Computed properties of K2CdGeS4 (I-4)

K2CdGeS4 was built from K2CdGeSe4 (I-4) by replacing Se by S.

How was it computed?
r2SCAN: meta-GGA DFT (our DFT code), gave the structure
HSE06: hybrid DFT (VASP), relaxed for itself
PBEsol: plane-wave DFT (our DFT code), relaxed for itself

Computing times, on virtual CPUs of a shared AMD EPYC server
Method | k-points | One run
r2SCAN (our DFT code) | 4×4×4 | 41 s on 1 CPU
PBEsol (our DFT code) | 4×4×4 | 30 s on 1 CPU
r2SCAN+SOC (our DFT code) | 4×4×4 | 62 s on 1 CPU
rMS-RPBEl (VASP) | 4×4×4 | not given
DD-RSH-CAM (VASP) | 3×3×3 | not given
HSE06 (VASP) | 3×3×3 | not given
One run is the wall time to compute the 8-atom cell from scratch, at fixed geometry with those k-points, plus any analysis of its bands, orbitals and charges, which differs between methods. One run of DD-RSH-CAM (VASP) leaves out the run for its permittivity. Semilocal runs correct the energies, forces and stresses of HSE06 (VASP) for a coarse k-mesh, and a single run's time leaves them out.

The formation energy's elemental references include the S8 molecule. The HSE06 k-mesh is coarse, which can put its gap about 0.05 eV off.

Where are the atoms?
The crystal is tetragonal (I-4). Its primitive cell in extended XYZ format, in Å:
8
Lattice="-3.6003 3.6003 4.1736 3.6003 -3.6003 4.1736 3.6003 3.6003 -4.1736" pbc="T T T"
K 0 0 0
K 3.6 0 2.087
Ge 0 3.6 2.087
S -1.136 2.065 3.228
S 1.536 2.465 0.946
S 4.736 1.536 -0.946
S 2.065 1.136 5.119
Cd 0 0 4.174

What is known of its stability?
At 0 K, r2SCAN finds no imaginary vibration at the zone centre, though PBEsol finds almost no stiffness against one strain.

What does the calculation predict?
Band gap (eV): r2SCAN gives 2.78, HSE06 gives 3.42, PBEsol gives 2.22
Formation energy (eV/atom): r2SCAN gives −1.031, HSE06 gives −0.931, PBEsol gives −0.868
Volume per atom (Å³): r2SCAN gives 27.05, HSE06 gives 27.60, PBEsol gives 26.44
Mean static permittivity: r2SCAN gives 10.9, PBEsol gives 12.1
Harmonic-mean electron mass (m_e): r2SCAN gives 0.375, HSE06 gives 0.347, PBEsol gives 0.337

In r2SCAN the gap is direct; the valence edge is mainly S p; the conduction edge is mainly K s, S s and S p.